Relaxed structures: ScHfRuNi

In ScHfRuNi, one Ru atom in 8 was replaced by Mn, Co or Au. All runs used one cell of 32 atoms, in which the atoms and the lattice relaxed.

ScHfRuNi (F-43m), relaxed in PBEsol:
{"group": "F-43m", "cell": {"a": 6.33}, "sites": [["Hf", "4b", 0, 0, 0.5], ["Ni", "4d", 0.25, 0.25, 0.75], ["Ru", "4c", 0.25, 0.25, 0.25], ["Sc", "4a", 0, 0, 0]]}

ScHfRuNi (F-43m), relaxed in r2SCAN+rVV10:
{"group": "F-43m", "cell": {"a": 6.353}, "sites": [["Hf", "4b", 0, 0, 0.5], ["Ni", "4d", 0.25, 0.25, 0.75], ["Ru", "4c", 0.25, 0.25, 0.25], ["Sc", "4a", 0, 0, 0]]}

ScHfRuNi (F-43m), relaxed in HSE06:
{"group": "F-43m", "cell": {"a": 6.377}, "sites": [["Hf", "4b", 0, 0, 0.5], ["Ni", "4d", 0.25, 0.25, 0.75], ["Ru", "4c", 0.25, 0.25, 0.25], ["Sc", "4a", 0, 0, 0]]}

ScHfRuNi (F-43m), relaxed in HSEsol:
{"group": "F-43m", "cell": {"a": 6.32}, "sites": [["Hf", "4b", 0, 0, 0.5], ["Ni", "4d", 0.25, 0.25, 0.75], ["Ru", "4c", 0.25, 0.25, 0.25], ["Sc", "4a", 0, 0, 0]]}

Mn substituting for Ru in ScHfRuNi (F-43m), 1 in 8, relaxed in r2SCAN:
{"group": "F-43m", "cell": {"a": 12.723}, "sites": [["Hf", "16e", 0.1234, 0.1234, 0.8766], ["Hf", "16e", 0.1254, 0.1254, 0.3746], ["Mn", "4a", 0, 0, 0], ["Ni", "4c", 0.25, 0.25, 0.25], ["Ni", "4d", 0.25, 0.25, 0.75], ["Ni", "24f", 0, 0, 0.2498], ["Ru", "4b", 0, 0, 0.5], ["Ru", "24g", 0.0001, 0.25, 0.25], ["Sc", "16e", 0.1237, 0.1237, 0.1237], ["Sc", "16e", 0.1256, 0.1256, 0.6256]]}

Mn substituting for Ru in ScHfRuNi (F-43m), 1 in 8, relaxed in PBEsol:
{"group": "F-43m", "cell": {"a": 12.631}, "sites": [["Hf", "16e", 0.1232, 0.1232, 0.8768], ["Hf", "16e", 0.1253, 0.1253, 0.3747], ["Mn", "4a", 0, 0, 0], ["Ni", "4c", 0.25, 0.25, 0.25], ["Ni", "4d", 0.25, 0.25, 0.75], ["Ni", "24f", 0, 0, 0.2501], ["Ru", "4b", 0, 0, 0.5], ["Ru", "24g", 0.0001, 0.25, 0.25], ["Sc", "16e", 0.1236, 0.1236, 0.1236], ["Sc", "16e", 0.1256, 0.1256, 0.6256]]}

Mn substituting for Ru in ScHfRuNi (F-43m), 1 in 8, relaxed in r2SCAN+rVV10:
{"group": "F-43m", "cell": {"a": 12.681}, "sites": [["Hf", "16e", 0.1234, 0.1234, 0.8767], ["Hf", "16e", 0.1253, 0.1253, 0.3747], ["Mn", "4a", 0, 0, 0], ["Ni", "4c", 0.25, 0.25, 0.25], ["Ni", "4d", 0.25, 0.25, 0.75], ["Ni", "24f", 0, 0, 0.2499], ["Ru", "4b", 0, 0, 0.5], ["Ru", "24g", 0.0001, 0.25, 0.25], ["Sc", "16e", 0.1237, 0.1237, 0.1237], ["Sc", "16e", 0.1256, 0.1256, 0.6256]]}

Mn substituting for Ru in ScHfRuNi (F-43m), 1 in 8, relaxed in HSE06:
{"group": "F-43m", "cell": {"a": 12.733}, "sites": [["Hf", "16e", 0.1237, 0.1237, 0.8763], ["Hf", "16e", 0.1255, 0.1255, 0.3745], ["Mn", "4a", 0, 0, 0], ["Ni", "4c", 0.25, 0.25, 0.25], ["Ni", "4d", 0.25, 0.25, 0.75], ["Ni", "24f", 0, 0, 0.2503], ["Ru", "4b", 0, 0, 0.5], ["Ru", "24g", 0, 0.25, 0.25], ["Sc", "16e", 0.1238, 0.1238, 0.1238], ["Sc", "16e", 0.1256, 0.1256, 0.6256]]}

Co substituting for Ru in ScHfRuNi (F-43m), 1 in 8, relaxed in r2SCAN:
{"group": "F-43m", "cell": {"a": 12.722}, "sites": [["Co", "4a", 0, 0, 0], ["Hf", "16e", 0.1235, 0.1235, 0.8765], ["Hf", "16e", 0.1251, 0.1251, 0.3749], ["Ni", "4c", 0.25, 0.25, 0.25], ["Ni", "4d", 0.25, 0.25, 0.75], ["Ni", "24f", 0, 0, 0.2508], ["Ru", "4b", 0, 0, 0.5], ["Ru", "24g", 0.0002, 0.25, 0.75], ["Sc", "16e", 0.1239, 0.1239, 0.1239], ["Sc", "16e", 0.1253, 0.1253, 0.6253]]}

Co substituting for Ru in ScHfRuNi (F-43m), 1 in 8, relaxed in PBEsol:
{"group": "F-43m", "cell": {"a": 12.634}, "sites": [["Co", "4a", 0, 0, 0], ["Hf", "16e", 0.1235, 0.1235, 0.8765], ["Hf", "16e", 0.1252, 0.1252, 0.3748], ["Ni", "4c", 0.25, 0.25, 0.25], ["Ni", "4d", 0.25, 0.25, 0.75], ["Ni", "24f", 0, 0, 0.2512], ["Ru", "4b", 0, 0, 0.5], ["Ru", "24g", 0.0002, 0.25, 0.75], ["Sc", "16e", 0.1238, 0.1238, 0.1238], ["Sc", "16e", 0.1254, 0.1254, 0.6254]]}

Co substituting for Ru in ScHfRuNi (F-43m), 1 in 8, relaxed in r2SCAN+rVV10:
{"group": "F-43m", "cell": {"a": 12.68}, "sites": [["Co", "4a", 0, 0, 0], ["Hf", "16e", 0.1235, 0.1235, 0.8765], ["Hf", "16e", 0.1251, 0.1251, 0.3749], ["Ni", "4c", 0.25, 0.25, 0.25], ["Ni", "4d", 0.25, 0.25, 0.75], ["Ni", "24f", 0, 0, 0.2509], ["Ru", "4b", 0, 0, 0.5], ["Ru", "24g", 0.0002, 0.25, 0.75], ["Sc", "16e", 0.1239, 0.1239, 0.1239], ["Sc", "16e", 0.1253, 0.1253, 0.6253]]}

Co substituting for Ru in ScHfRuNi (F-43m), 1 in 8, relaxed in HSE06:
{"group": "F-43m", "cell": {"a": 12.729}, "sites": [["Co", "4a", 0, 0, 0], ["Hf", "16e", 0.1238, 0.1238, 0.8762], ["Hf", "16e", 0.1251, 0.1251, 0.3749], ["Ni", "4c", 0.25, 0.25, 0.25], ["Ni", "4d", 0.25, 0.25, 0.75], ["Ni", "24f", 0, 0, 0.2504], ["Ru", "4b", 0, 0, 0.5], ["Ru", "24g", 0.0002, 0.25, 0.75], ["Sc", "16e", 0.124, 0.124, 0.124], ["Sc", "16e", 0.1252, 0.1252, 0.6252]]}

Au substituting for Ru in ScHfRuNi (F-43m), 1 in 8, relaxed in r2SCAN:
{"group": "F-43m", "cell": {"a": 12.801}, "sites": [["Au", "4a", 0, 0, 0], ["Hf", "16e", 0.1245, 0.1245, 0.3755], ["Hf", "16e", 0.1281, 0.1281, 0.8719], ["Ni", "4c", 0.25, 0.25, 0.25], ["Ni", "4d", 0.25, 0.25, 0.75], ["Ni", "24f", 0, 0, 0.2531], ["Ru", "4b", 0, 0, 0.5], ["Ru", "24g", 0.0003, 0.25, 0.75], ["Sc", "16e", 0.1241, 0.1241, 0.6241], ["Sc", "16e", 0.1273, 0.1273, 0.1273]]}

Au substituting for Ru in ScHfRuNi (F-43m), 1 in 8, relaxed in PBEsol:
{"group": "F-43m", "cell": {"a": 12.708}, "sites": [["Au", "4a", 0, 0, 0], ["Hf", "16e", 0.1245, 0.1245, 0.3755], ["Hf", "16e", 0.1281, 0.1281, 0.8719], ["Ni", "4c", 0.25, 0.25, 0.25], ["Ni", "4d", 0.25, 0.25, 0.75], ["Ni", "24f", 0, 0, 0.2524], ["Ru", "4b", 0, 0, 0.5], ["Ru", "24g", 0.0003, 0.25, 0.75], ["Sc", "16e", 0.1241, 0.1241, 0.6241], ["Sc", "16e", 0.1274, 0.1274, 0.1274]]}

Au substituting for Ru in ScHfRuNi (F-43m), 1 in 8, relaxed in r2SCAN+rVV10:
{"group": "F-43m", "cell": {"a": 12.758}, "sites": [["Au", "4a", 0, 0, 0], ["Hf", "16e", 0.1245, 0.1245, 0.3755], ["Hf", "16e", 0.128, 0.128, 0.872], ["Ni", "4c", 0.25, 0.25, 0.25], ["Ni", "4d", 0.25, 0.25, 0.75], ["Ni", "24f", 0, 0, 0.253], ["Ru", "4b", 0, 0, 0.5], ["Ru", "24g", 0.0003, 0.25, 0.75], ["Sc", "16e", 0.1241, 0.1241, 0.6241], ["Sc", "16e", 0.1273, 0.1273, 0.1273]]}

Au substituting for Ru in ScHfRuNi (F-43m), 1 in 8, relaxed in HSE06:
{"group": "F-43m", "cell": {"a": 12.811}, "sites": [["Au", "4a", 0, 0, 0], ["Hf", "16e", 0.1245, 0.1245, 0.3755], ["Hf", "16e", 0.1285, 0.1285, 0.8715], ["Ni", "4c", 0.25, 0.25, 0.25], ["Ni", "4d", 0.25, 0.25, 0.75], ["Ni", "24f", 0, 0, 0.2538], ["Ru", "4b", 0, 0, 0.5], ["Ru", "24g", 0.0004, 0.25, 0.75], ["Sc", "16e", 0.1239, 0.1239, 0.6239], ["Sc", "16e", 0.1276, 0.1276, 0.1276]]}

Au substituting for Ru in ScHfRuNi (F-43m), 1 in 8, relaxed in HSEsol:
{"group": "F-43m", "cell": {"a": 12.697}, "sites": [["Au", "4a", 0, 0, 0], ["Hf", "16e", 0.1245, 0.1245, 0.3755], ["Hf", "16e", 0.1284, 0.1284, 0.8716], ["Ni", "4c", 0.25, 0.25, 0.25], ["Ni", "4d", 0.25, 0.25, 0.75], ["Ni", "24f", 0, 0, 0.2536], ["Ru", "4b", 0, 0, 0.5], ["Ru", "24g", 0.0003, 0.25, 0.75], ["Sc", "16e", 0.124, 0.124, 0.624], ["Sc", "16e", 0.1276, 0.1276, 0.1276]]}
